Zn4Bi2IBr (I-4)

Zn4Bi2IBr was built from Zn2AsBr (I-42d) by replacing 50% of the Br by I in an ordered pattern, then replacing As by Bi.

Method
We optimised the atoms and lattice with plane-wave r2SCAN in our DFT code, keeping the symmetry. We then ran the hybrid HSE06 (VASP) on the result. For comparison we relaxed it with PBEsol (our DFT code).

Computing times, on virtual CPUs of a shared AMD EPYC server
Method | k-points | One run
r2SCAN (our DFT code) | 6×6×6 | 2 min on 1 CPU
PBEsol (our DFT code) | 6×6×6 | 60 s on 1 CPU
HLE17 (VASP) | 6×6×6 | not given
SCAN (GPAW) | 6×6×6 | not given
M06-SX (VASP) | 4×4×4 | not given
HSE06 (VASP) | 4×4×4 | not given
One run is the wall time to compute the 8-atom cell from scratch, at fixed geometry with those k-points, plus any analysis of its bands, orbitals and charges, which differs between methods.

A machine-learned potential finds that this structure, once disturbed, distorts and gains at least 8 meV per atom. Spin-orbit coupling is left out of the properties listed below, though the crystal holds Bi and I. The formation energy's elemental references include the Br2 molecule and the I2 molecule.

Structure
The crystal is tetragonal (I-4). Its primitive cell in POSCAR format:
Zn4Bi2IBr
1.0
6.4425 -3.1163 -3.1163
6.4425 3.1163 3.1163
-6.4425 -3.1163 3.1163
Zn Bi I Br
4 2 1 1
Direct
0.6557 0.6202 0.5199
0.3798 0.8997 0.0355
0.1003 0.1358 0.4801
0.8642 0.3443 0.9645
0.75 0.25 0.5
0 0 0
0.25 0.75 0.5
0.5 0.5 0

Properties
Property | Method and value
Band gap (eV) | r2SCAN gives 0.53, HSE06 gives 0.81, PBEsol gives 0.04
Formation energy (eV/atom) | r2SCAN gives −0.235, PBEsol gives −0.132
Volume per atom (Å³) | r2SCAN gives 31.28, PBEsol gives 30.41
Bulk modulus (GPa) | PBEsol gives 30
Harmonic-mean electron mass (m_e) | r2SCAN gives 0.056
Shear modulus (GPa) | PBEsol gives 11

In r2SCAN the gap is direct; the conduction edge is mainly Zn s and Bi s.

Stability
At 0 K, PBEsol finds no imaginary vibration at the zone centre.